Relaxed structures: Sr2HfTiO6

Biaxial strain was applied to Sr2HfTiO6 in the (001) plane. Positive strain is tensile. The atoms and the rest of the lattice relaxed, so that the only stress is the imposed one.

Sr2HfTiO6 (P4/mmm), unstable to distortion according to a learned potential, relaxed in PBEsol (Quantum ESPRESSO):
{"group": "P4/mmm", "cell": {"a": 5.644, "c": 4.023}, "sites": [["Hf", "1d", 0.5, 0.5, 0.5], ["O", "1a", 0, 0, 0], ["O", "1c", 0.5, 0.5, 0], ["O", "4k", 0.2429, 0.2429, 0.5], ["Sr", "2f", 0, 0.5, 0], ["Ti", "1b", 0, 0, 0.5]]}

Sr2HfTiO6 (P4/mmm), -1.5% biaxial strain in the (001) plane, relaxed in PBEsol (Quantum ESPRESSO):
{"group": "P4/mmm", "cell": {"a": 5.559, "c": 4.054}, "sites": [["Hf", "1d", 0.5, 0.5, 0.5], ["O", "1a", 0, 0, 0], ["O", "1c", 0.5, 0.5, 0], ["O", "4k", 0.2427, 0.2427, 0.5], ["Sr", "2f", 0, 0.5, 0], ["Ti", "1b", 0, 0, 0.5]]}

Sr2HfTiO6 (P4/mmm), +1.5% biaxial strain in the (001) plane, relaxed in PBEsol (Quantum ESPRESSO):
{"group": "P4/mmm", "cell": {"a": 5.728, "c": 3.995}, "sites": [["Hf", "1d", 0.5, 0.5, 0.5], ["O", "1a", 0, 0, 0], ["O", "1c", 0.5, 0.5, 0], ["O", "4k", 0.2432, 0.2432, 0.5], ["Sr", "2f", 0, 0.5, 0], ["Ti", "1b", 0, 0, 0.5]]}

Sr2HfTiO6 (P4/mmm), +3% biaxial strain in the (001) plane, relaxed in PBEsol (Quantum ESPRESSO):
{"group": "P4/mmm", "cell": {"a": 5.813, "c": 3.97}, "sites": [["Hf", "1d", 0.5, 0.5, 0.5], ["O", "1a", 0, 0, 0], ["O", "1c", 0.5, 0.5, 0], ["O", "4k", 0.2434, 0.2434, 0.5], ["Sr", "2f", 0, 0.5, 0], ["Ti", "1b", 0, 0, 0.5]]}

Sr2HfTiO6 (P4/mmm), +3% biaxial strain in the (001) plane, other dimensions held, relaxed in PBEsol (Quantum ESPRESSO):
{"group": "P4/mmm", "cell": {"a": 5.813, "c": 4.023}, "sites": [["Hf", "1d", 0.5, 0.5, 0.5], ["O", "1a", 0, 0, 0], ["O", "1c", 0.5, 0.5, 0], ["O", "4k", 0.2434, 0.2434, 0.5], ["Sr", "2f", 0, 0.5, 0], ["Ti", "1b", 0, 0, 0.5]]}
